Relaxed structures: MgZn2SSe2

Biaxial strain was applied to MgZn2SSe2 in the (100) plane. Positive strain is tensile. Indices refer to the conventional cell of the ordered crystal (I-4m2). The atoms and the rest of the lattice relaxed, so that the only stress is the imposed one.

MgZn2SSe2 (I-4m2), relaxed in r2SCAN (VASP):
{"group": "I-4m2", "cell": {"a": 3.995, "c": 17.061}, "sites": [["Mg", "2a", 0, 0, 0], ["S", "2d", 0, 0.5, 0.75], ["Se", "4f", 0, 0.5, 0.092], ["Zn", "4e", 0, 0, 0.3246]]}

MgZn2SSe2 (I-4m2), relaxed in BEEF-vdW (VASP):
{"group": "I-4m2", "cell": {"a": 4.058, "c": 17.328}, "sites": [["Mg", "2a", 0, 0, 0], ["S", "2d", 0, 0.5, 0.75], ["Se", "4f", 0, 0.5, 0.0911], ["Zn", "4e", 0, 0, 0.3251]]}

MgZn2SSe2 (I-4m2), +1% biaxial strain in the (100) plane, relaxed in r2SCAN (VASP):
{"group": "Imm2", "cell": {"a": 3.965, "b": 4.035, "c": 17.231}, "sites": [["Mg", "2a", 0, 0, 0.9996], ["S", "2b", 0, 0.5, 0.2504], ["Se", "2b", 0, 0.5, 0.5926], ["Se", "2b", 0, 0.5, 0.9085], ["Zn", "2a", 0, 0, 0.3241], ["Zn", "2a", 0, 0, 0.6749]]}

MgZn2SSe2 (I-4m2), +1% biaxial strain in the (100) plane, relaxed in PBEsol (VASP):
{"group": "Imm2", "cell": {"a": 3.943, "b": 4.014, "c": 17.226}, "sites": [["Mg", "2b", 0, 0.5, 0.9995], ["S", "2a", 0, 0, 0.2504], ["Se", "2a", 0, 0, 0.5934], ["Se", "2a", 0, 0, 0.9076], ["Zn", "2b", 0, 0.5, 0.3237], ["Zn", "2b", 0, 0.5, 0.6753]]}

MgZn2SSe2 (I-4m2), +1% biaxial strain in the (100) plane, relaxed in BEEF-vdW (VASP):
{"group": "Imm2", "cell": {"a": 4.031, "b": 4.099, "c": 17.502}, "sites": [["Mg", "2a", 0, 0, 0.9995], ["S", "2b", 0, 0.5, 0.2504], ["Se", "2b", 0, 0.5, 0.5915], ["Se", "2b", 0, 0.5, 0.9094], ["Zn", "2a", 0, 0, 0.3247], ["Zn", "2a", 0, 0, 0.6745]]}

MgZn2SSe2 (I-4m2), +2% biaxial strain in the (100) plane, relaxed in r2SCAN (VASP):
{"group": "Imm2", "cell": {"a": 3.938, "b": 4.075, "c": 17.402}, "sites": [["Mg", "2a", 0, 0, 0.9992], ["S", "2b", 0, 0.5, 0.2508], ["Se", "2b", 0, 0.5, 0.5929], ["Se", "2b", 0, 0.5, 0.909], ["Zn", "2a", 0, 0, 0.3239], ["Zn", "2a", 0, 0, 0.6743]]}

MgZn2SSe2 (I-4m2), +2% biaxial strain in the (100) plane, relaxed in PBEsol (VASP):
{"group": "Imm2", "cell": {"a": 3.915, "b": 4.054, "c": 17.396}, "sites": [["Mg", "2a", 0, 0, 0.9991], ["S", "2b", 0, 0.5, 0.2508], ["Se", "2b", 0, 0.5, 0.5939], ["Se", "2b", 0, 0.5, 0.908], ["Zn", "2a", 0, 0, 0.3233], ["Zn", "2a", 0, 0, 0.6748]]}

MgZn2SSe2 (I-4m2), +2% biaxial strain in the (100) plane, relaxed in BEEF-vdW (VASP):
{"group": "Imm2", "cell": {"a": 4.005, "b": 4.14, "c": 17.676}, "sites": [["Mg", "2b", 0, 0.5, 0.9992], ["S", "2a", 0, 0, 0.2507], ["Se", "2a", 0, 0, 0.5919], ["Se", "2a", 0, 0, 0.9098], ["Zn", "2b", 0, 0.5, 0.3244], ["Zn", "2b", 0, 0.5, 0.6741]]}

MgZn2SSe2 (I-4m2), +3% biaxial strain in the (100) plane, relaxed in r2SCAN (VASP):
{"group": "Imm2", "cell": {"a": 3.914, "b": 4.115, "c": 17.573}, "sites": [["Mg", "2b", 0, 0.5, 0.9988], ["S", "2a", 0, 0, 0.2511], ["Se", "2a", 0, 0, 0.5932], ["Se", "2a", 0, 0, 0.9093], ["Zn", "2b", 0, 0.5, 0.3237], ["Zn", "2b", 0, 0.5, 0.674]]}

MgZn2SSe2 (I-4m2), +3% biaxial strain in the (100) plane, relaxed in PBEsol (VASP):
{"group": "Imm2", "cell": {"a": 3.889, "b": 4.093, "c": 17.567}, "sites": [["Mg", "2a", 0, 0, 0.9988], ["S", "2b", 0, 0.5, 0.2511], ["Se", "2b", 0, 0.5, 0.5943], ["Se", "2b", 0, 0.5, 0.9084], ["Zn", "2a", 0, 0, 0.323], ["Zn", "2a", 0, 0, 0.6744]]}

MgZn2SSe2 (I-4m2), +3% biaxial strain in the (100) plane, relaxed in BEEF-vdW (VASP):
{"group": "Imm2", "cell": {"a": 3.98, "b": 4.18, "c": 17.849}, "sites": [["Mg", "2b", 0, 0.5, 0.9989], ["S", "2a", 0, 0, 0.251], ["Se", "2a", 0, 0, 0.5922], ["Se", "2a", 0, 0, 0.9102], ["Zn", "2b", 0, 0.5, 0.3241], ["Zn", "2b", 0, 0.5, 0.6737]]}

MgZn2SSe2 (I-4m2), +3% biaxial strain in the (100) plane, other dimensions held, relaxed in r2SCAN (VASP):
{"group": "Imm2", "cell": {"a": 3.995, "b": 4.115, "c": 17.573}, "sites": [["Mg", "2a", 0, 0, 0.9993], ["S", "2b", 0, 0.5, 0.2506], ["Se", "2b", 0, 0.5, 0.5928], ["Se", "2b", 0, 0.5, 0.9086], ["Zn", "2a", 0, 0, 0.3241], ["Zn", "2a", 0, 0, 0.6747]]}

MgZn2SSe2 (I-4m2), +3% biaxial strain in the (100) plane, other dimensions held, relaxed in PBEsol (VASP):
{"group": "Imm2", "cell": {"a": 3.974, "b": 4.093, "c": 17.567}, "sites": [["Mg", "2a", 0, 0, 0.9993], ["S", "2b", 0, 0.5, 0.2506], ["Se", "2b", 0, 0.5, 0.5938], ["Se", "2b", 0, 0.5, 0.9077], ["Zn", "2a", 0, 0, 0.3236], ["Zn", "2a", 0, 0, 0.6751]]}

MgZn2SSe2 (I-4m2), +3% biaxial strain in the (100) plane, other dimensions held, relaxed in BEEF-vdW (VASP):
{"group": "Imm2", "cell": {"a": 4.059, "b": 4.18, "c": 17.849}, "sites": [["Mg", "2a", 0, 0, 0.9993], ["S", "2b", 0, 0.5, 0.2505], ["Se", "2b", 0, 0.5, 0.5917], ["Se", "2b", 0, 0.5, 0.9097], ["Zn", "2a", 0, 0, 0.3247], ["Zn", "2a", 0, 0, 0.6741]]}
